Relaxed structures: Bi4S3Te3

Films of Bi4S3Te3 with (010) faces were cut to different thicknesses. Each has the bulk's composition, and bare surfaces. Indices refer to the conventional cell of the ordered crystal (Cm). The in-plane lattice was held at the bulk's, and all atoms relaxed.

The (010) surface of Bi4S3Te3 (Cm), 4.2 Å film, relaxed in PBEsol (GPAW):
20
Lattice="7.2234 0.0005 0 -2.4491 19.2778 0 0 0 15.0973" pbc="T T F"
Te 5.902 9.588 5.325
Bi 1.6 7.883 5.493
Bi 3.131 11.556 5.509
Te 3.867 5.99 5.637
S 0.991 13.046 5.696
S 4.569 12.992 7.025
S 2.336 9.729 7.163
Bi -0.431 11.645 7.206
Te 0.401 6.224 7.428
Bi 5.117 7.74 7.428
Te -0.824 15.863 7.669
Bi 3.893 17.379 7.669
S 3.56 0.09 7.934
Bi 0.794 2.006 7.891
S 5.794 3.353 8.073
S 2.215 3.407 9.401
Te 2.643 15.629 9.46
Bi 4.356 1.917 9.588
Bi 0.375 17.522 9.605
Te 4.677 19.227 9.773

The (010) surface of Bi4S3Te3 (Cm), 6.3 Å film, relaxed in PBEsol (GPAW) (doubtful: the cell's symmetry or starting geometry may have kept it from a lower structure):
30
Lattice="7.2234 0.0005 0 -2.4491 19.2778 0 0 0 17.1945" pbc="T T F"
Te 2.328 4.961 4.882
Bi 1.271 2.732 6.403
Te -1.192 16.473 6.379
Te -0.648 8.758 6.468
Bi 3.619 17.864 6.543
S 3.485 0.757 6.717
S 6.14 3.97 6.719
Bi 3.439 11.283 6.72
S 1.331 12.553 6.669
Bi 1.851 7.021 6.807
Te 7.036 0.519 8.597
Bi 4.561 2.297 8.597
S 2.173 3.949 8.597
Te -0.155 5.468 8.597
Bi 4.958 7.602 8.597
S 2.544 9.678 8.597
Bi 0.11 11.109 8.597
S 4.786 12.552 8.597
Te 2.327 16.153 8.597
Bi 0.089 18.186 8.597
Bi 1.851 7.021 10.387
S 3.485 0.757 10.477
S 6.14 3.97 10.476
Bi 3.439 11.283 10.474
S 1.331 12.553 10.526
Te -0.648 8.758 10.726
Bi 3.619 17.864 10.651
Bi 1.271 2.732 10.792
Te -1.192 16.473 10.815
Te 2.328 4.961 12.312

The (010) surface of Bi4S3Te3 (Cm), 8.4 Å film, relaxed in PBEsol (GPAW):
40
Lattice="7.2234 0.0005 0 -2.4491 19.2778 0 0 0 19.2918" pbc="T T F"
S 1.133 12.36 4.964
Bi 3.282 10.93 5.185
Te 5.849 8.777 5.377
Bi 1.538 7.351 5.778
S 4.654 12.584 6.533
Te 3.501 5.171 6.56
Te -0.995 16.798 6.682
Bi -0.244 11.255 6.793
Bi 3.767 18.311 7.146
S 2.313 9.456 7.164
Bi 4.837 7.389 7.856
S 3.574 0.838 7.968
Te 0.251 6.055 7.969
Bi 1.163 2.816 8.312
Te 2.608 16.065 8.457
S 5.919 3.725 8.77
S 1.013 13.106 8.789
Bi 0.248 17.834 9.021
Bi 3.344 11.662 9.163
Te -0.014 0.299 9.581
Te -1.238 9.938 9.711
Bi 4.569 2.023 10.128
Bi 1.473 8.196 10.27
S 2.238 3.467 10.502
S 4.694 13.363 10.522
Te 3.833 6.426 10.835
Bi -0.061 12.455 10.98
S 2.35 10.477 11.324
Te -0.974 15.694 11.323
Bi 3.612 17.027 11.436
Bi 4.992 8.672 12.146
S 1.089 19.095 12.128
Bi 0.98 1.616 12.499
Te 0.23 7.159 12.61
Te 2.277 14.81 12.732
S 5.879 2.945 12.758
Bi 0.314 16.99 13.514
Te 4.624 18.416 13.915
Bi 4.506 1.291 14.107
S 2.357 2.721 14.328
